Relaxed structures: InAl3AsSb3

In InAl3AsSb3, every Sb atom was replaced by P or Bi. Each began in the structure of InAl3AsSb3, and the atoms and the lattice relaxed within its symmetry.

InAl3AsSb3 (Amm2), relaxed in PBEsol+SOC (our DFT code):
{"group": "Amm2", "cell": {"a": 4.347, "b": 8.655, "c": 12.246}, "sites": [["Al", "2a", 0, 0, 0.5011], ["Al", "4e", 0.5, 0.2391, 0.2455], ["As", "2b", 0.5, 0, 0.133], ["In", "2a", 0, 0, 0.0079], ["Sb", "2b", 0.5, 0, 0.6263], ["Sb", "4d", 0, 0.2416, 0.3704]]}

InAl3AsSb3 (Amm2), relaxed in rev-vdW-DF2 (CP2K):
{"group": "Amm2", "cell": {"a": 4.4, "b": 8.763, "c": 12.412}, "sites": [["Al", "2a", 0, 0, 0.5003], ["Al", "4e", 0.5, 0.2399, 0.2457], ["As", "2b", 0.5, 0, 0.1346], ["In", "2a", 0, 0, 0.0083], ["Sb", "2b", 0.5, 0, 0.6254], ["Sb", "4d", 0, 0.2413, 0.37]]}

InAl3AsP3 (Amm2), relaxed in PBEsol+SOC (our DFT code):
{"group": "Amm2", "cell": {"a": 3.969, "b": 7.963, "c": 11.221}, "sites": [["Al", "2a", 0, 0, 0.5], ["Al", "4e", 0.5, 0.2439, 0.7522], ["As", "2b", 0.5, 0, 0.1371], ["In", "2a", 0, 0, 0.9947], ["P", "2b", 0.5, 0, 0.6247], ["P", "4d", 0, 0.2389, 0.3695]]}

InAl3AsP3 (Amm2), relaxed in rev-vdW-DF2 (CP2K):
{"group": "Amm2", "cell": {"a": 3.998, "b": 8.034, "c": 11.323}, "sites": [["Al", "2a", 0, 0, 0.5002], ["Al", "4e", 0.5, 0.244, 0.7523], ["As", "2b", 0.5, 0, 0.1377], ["In", "2a", 0, 0, 0.9941], ["P", "2b", 0.5, 0, 0.6251], ["P", "4d", 0, 0.2378, 0.3691]]}

InAl3AsBi3 (Amm2), relaxed in PBEsol+SOC (our DFT code):
{"group": "Amm2", "cell": {"a": 4.457, "b": 8.856, "c": 12.567}, "sites": [["Al", "2a", 0, 0, 0.5022], ["Al", "4e", 0.5, 0.2331, 0.2436], ["As", "2b", 0.5, 0, 0.1318], ["Bi", "2b", 0.5, 0, 0.6279], ["Bi", "4d", 0, 0.2413, 0.3701], ["In", "2a", 0, 0, 0.0108]]}

InAl3AsBi3 (Amm2), relaxed in rev-vdW-DF2 (CP2K):
{"group": "Amm2", "cell": {"a": 4.515, "b": 8.965, "c": 12.73}, "sites": [["Al", "2a", 0, 0, 0.5011], ["Al", "4e", 0.5, 0.2345, 0.244], ["As", "2b", 0.5, 0, 0.1335], ["Bi", "2b", 0.5, 0, 0.6264], ["Bi", "4d", 0, 0.2414, 0.3699], ["In", "2a", 0, 0, 0.0112]]}

InAl3AsBi3 (Amm2), held on the lattice of InAl3AsSb3, relaxed in PBEsol+SOC (our DFT code):
{"group": "Amm2", "cell": {"a": 4.347, "b": 8.655, "c": 12.247}, "sites": [["Al", "2a", 0, 0, 0.5034], ["Al", "4e", 0.5, 0.2328, 0.2434], ["As", "2b", 0.5, 0, 0.1306], ["Bi", "2b", 0.5, 0, 0.6297], ["Bi", "4d", 0, 0.2407, 0.3699], ["In", "2a", 0, 0, 0.0097]]}

InAl3AsBi3 (Amm2), held on the lattice of InAl3AsSb3, relaxed in rev-vdW-DF2 (CP2K):
{"group": "Amm2", "cell": {"a": 4.4, "b": 8.764, "c": 12.412}, "sites": [["Al", "2a", 0, 0, 0.5012], ["Al", "4e", 0.5, 0.2351, 0.2438], ["As", "2b", 0.5, 0, 0.1333], ["Bi", "2b", 0.5, 0, 0.6271], ["Bi", "4d", 0, 0.2417, 0.3698], ["In", "2a", 0, 0, 0.0112]]}
